Computed properties of In4Ga6ScAlN12 (Cm)

In4Ga6ScAlN12 was built from In2Ga3AlN6 (Pm; itself made from InN by substitution) by replacing 50% of the Al by Sc in an ordered pattern.

Method
The geometry is from PBE (VASP, 520 eV cutoff) under symmetry constraints. Single-point runs followed with the hybrid HSE06 (VASP).

Computing times, on virtual CPUs of a shared server
Method | k-points | One run
PBE (VASP) | 4×4×4 | 3.7 min on 6 CPUs
mBJ (VASP) | 4×4×4 | 4.7 min on 12 CPUs
HSE06 (VASP) | 2×2×2 | 9 min on 16 CPUs
One run is the wall time to compute the 24-atom cell from scratch, at fixed geometry with those k-points, plus any analysis of its bands, orbitals and charges, which differs between methods.

Structure
data_In4Ga6ScAlN12
_symmetry_space_group_name_H-M 'Cm'
_symmetry_Int_Tables_number 8
_cell_length_a 11.577
_cell_length_b 6.705
_cell_length_c 10.062
_cell_angle_alpha 90
_cell_angle_beta 125.07
_cell_angle_gamma 90
loop_
_atom_site_label
_atom_site_fract_x
_atom_site_fract_y
_atom_site_fract_z
N1 0.8822 0 0.753
N2 0.3697 0 0.7479
N3 0.1248 0.2346 0.7513
N4 0.5481 0 0.4277
N5 0.056 0 0.4451
N6 0.4491 0.2511 0.0643
N7 0.3025 0.2506 0.4384
N8 0.6992 0 0.0643
N9 0.2006 0 0.0689
Sc1 0.6703 0 0.6752
Al1 0.1691 0 0.6754
Ga1 0.2443 0.2466 0.9899
Ga2 0.9967 0 0.9902
Ga3 0.4937 0 0.988
Ga4 0.4217 0.2524 0.6753
In1 0.834 0 0.333
In2 0.3316 0 0.3323
In3 0.0821 0.2464 0.3304

Properties
Property | Method and value
Band gap (eV) | PBE gives 0.63, HSE06 gives 1.71
Formation energy (eV/atom) | PBE gives −0.371
Volume per atom (Å³) | PBE gives 13.32

In PBE the gap is direct in this ordered cell; the valence edge is mainly N p; the conduction edge is mainly N s and Ga s. Local-orbital PBE in the program SIESTA disagrees on the formation energy, giving −0.497 eV/atom.

Stability
At 0 K, the machine-learned potential MACE-MPA-0 finds no imaginary vibration at the zone centre.